Relaxed structures: Ag2PbBr4

In Ag2PbBr4, every Br atom was replaced by Cl or I. Each began in the structure of Ag2PbBr4, and the atoms and the lattice relaxed within its symmetry.

Ag2PbBr4 (C2/m), relaxed in MS0 (VASP):
{"group": "C2/m", "cell": {"a": 13.241, "b": 4.509, "c": 7.768, "beta": 101.86}, "sites": [["Ag", "4i", 0.1171, 0.5, 0.5476], ["Br", "4i", 0.1269, 0.5, 0.8879], ["Br", "4i", 0.1295, 0, 0.3736], ["Pb", "2a", 0, 0, 0]]}

Ag2PbBr4 (C2/m), relaxed in WC (SIESTA):
{"group": "C2/m", "cell": {"a": 11.966, "b": 4.521, "c": 7.959, "beta": 102.41}, "sites": [["Ag", "4i", 0.1229, 0.5, 0.5553], ["Br", "4i", 0.1256, 0, 0.3772], ["Br", "4i", 0.1361, 0.5, 0.8891], ["Pb", "2a", 0, 0, 0]]}

Ag2PbCl4 (C2/m), relaxed in PBEsol (our DFT code):
{"group": "C2/m", "cell": {"a": 11.834, "b": 4.343, "c": 7.457, "beta": 103.52}, "sites": [["Ag", "4i", 0.1257, 0.5, 0.5527], ["Cl", "4i", 0.1266, 0.5, 0.8856], ["Cl", "4i", 0.1286, 0, 0.3812], ["Pb", "2a", 0, 0, 0]]}

Ag2PbCl4 (C2/m), relaxed in MS0 (VASP):
{"group": "C2/m", "cell": {"a": 12.333, "b": 4.387, "c": 7.502, "beta": 103.39}, "sites": [["Ag", "4i", 0.1241, 0.5, 0.554], ["Cl", "4i", 0.1247, 0.5, 0.8895], ["Cl", "4i", 0.1288, 0, 0.3784], ["Pb", "2a", 0, 0, 0]]}

Ag2PbCl4 (C2/m), relaxed in WC (SIESTA):
{"group": "C2/m", "cell": {"a": 11.317, "b": 4.369, "c": 7.661, "beta": 102.97}, "sites": [["Ag", "4i", 0.1289, 0.5, 0.5588], ["Cl", "4i", 0.1211, 0, 0.3792], ["Cl", "4i", 0.134, 0.5, 0.8886], ["Pb", "2a", 0, 0, 0]]}

Ag2PbI4 (C2/m), relaxed in PBEsol (our DFT code):
{"group": "C2/m", "cell": {"a": 14.688, "b": 4.668, "c": 7.692, "beta": 102.38}, "sites": [["Ag", "4i", 0.1808, 0.5, 0.6012], ["I", "4i", 0.124, 0, 0.4014], ["I", "4i", 0.1371, 0.5, 0.9294], ["Pb", "2a", 0, 0, 0]]}

Ag2PbI4 (C2/m), relaxed in MS0 (VASP):
{"group": "C2/m", "cell": {"a": 14.977, "b": 4.71, "c": 7.989, "beta": 102.07}, "sites": [["Ag", "4i", 0.1643, 0.5, 0.5789], ["I", "4i", 0.1281, 0.5, 0.9021], ["I", "4i", 0.1301, 0, 0.3833], ["Pb", "2a", 0, 0, 0]]}

Ag2PbCl4 (C2/m), held on the lattice of Ag2PbBr4, relaxed in r2SCAN (our DFT code):
{"group": "C2/m", "cell": {"a": 12.673, "b": 4.538, "c": 7.886, "beta": 102.28}, "sites": [["Ag", "4i", 0.1237, 0.5, 0.5295], ["Cl", "4i", 0.0969, 0.5, 0.8466], ["Cl", "4i", 0.1354, 0, 0.3666], ["Pb", "2a", 0, 0, 0]]}

Ag2PbCl4 (C2/m), held on the lattice of Ag2PbBr4, relaxed in PBEsol (our DFT code):
{"group": "C2/m", "cell": {"a": 12.448, "b": 4.48, "c": 7.773, "beta": 102.49}, "sites": [["Ag", "4i", 0.1224, 0.5, 0.5277], ["Cl", "4i", 0.096, 0.5, 0.8428], ["Cl", "4i", 0.1365, 0, 0.3699], ["Pb", "2a", 0, 0, 0]]}

Ag2PbCl4 (C2/m), held on the lattice of Ag2PbBr4, relaxed in MS0 (VASP):
{"group": "C2/m", "cell": {"a": 13.244, "b": 4.509, "c": 7.763, "beta": 101.81}, "sites": [["Ag", "4i", 0.1183, 0.5, 0.5313], ["Cl", "4i", 0.0995, 0.5, 0.854], ["Cl", "4i", 0.13, 0, 0.3675], ["Pb", "2a", 0, 0, 0]]}

Ag2PbCl4 (C2/m), held on the lattice of Ag2PbBr4, relaxed in WC (SIESTA):
{"group": "C2/m", "cell": {"a": 11.984, "b": 4.518, "c": 7.946, "beta": 102.32}, "sites": [["Ag", "4i", 0.1254, 0.5, 0.5336], ["Cl", "4i", 0.102, 0.5, 0.8494], ["Cl", "4i", 0.1331, 0, 0.37], ["Pb", "2a", 0, 0, 0]]}
